Relaxed structures: GaAl3O6

A uniaxial stress strained GaAl3O6 along [0001]. Positive strain is tensile. The atoms and the rest of the lattice relaxed, so that the only stress is the imposed one.

GaAl3O6 (R3), -1% uniaxial strain along [0001], relaxed in PBE (VASP):
{"group": "R3", "cell": {"a": 4.882, "c": 13.112}, "sites": [["Al", "3a", 0, 0, 0.1475], ["Al", "3a", 0, 0, 0.3539], ["Al", "3a", 0, 0, 0.8492], ["Ga", "3a", 0, 0, 0.6407], ["O", "9b", 0.0242, 0.6711, 0.4196], ["O", "9b", 0.0424, 0.3596, 0.9166]]}

GaAl3O6 (R3), -2% uniaxial strain along [0001], relaxed in PBE (VASP):
{"group": "R3", "cell": {"a": 4.892, "c": 12.979}, "sites": [["Al", "3a", 0, 0, 0.1471], ["Al", "3a", 0, 0, 0.3542], ["Al", "3a", 0, 0, 0.8496], ["Ga", "3a", 0, 0, 0.6401], ["O", "9b", 0.0244, 0.6712, 0.4197], ["O", "9b", 0.0426, 0.3599, 0.9167]]}

GaAl3O6 (R3), -3% uniaxial strain along [0001], relaxed in PBE (VASP):
{"group": "R3", "cell": {"a": 4.902, "c": 12.847}, "sites": [["Al", "3a", 0, 0, 0.1466], ["Al", "3a", 0, 0, 0.3545], ["Al", "3a", 0, 0, 0.85], ["Ga", "3a", 0, 0, 0.6395], ["O", "9b", 0.0247, 0.6713, 0.4197], ["O", "9b", 0.0429, 0.3601, 0.9168]]}

GaAl3O6 (R3), -3% uniaxial strain along [0001], other dimensions held, relaxed in PBE (VASP):
{"group": "R3", "cell": {"a": 4.872, "c": 12.847}, "sites": [["Al", "3a", 0, 0, 0.1502], ["Al", "3a", 0, 0, 0.6457], ["Al", "3a", 0, 0, 0.8532], ["Ga", "3a", 0, 0, 0.3602], ["O", "9b", 0.0047, 0.6912, 0.247], ["O", "9b", 0.0164, 0.3069, 0.7499]]}
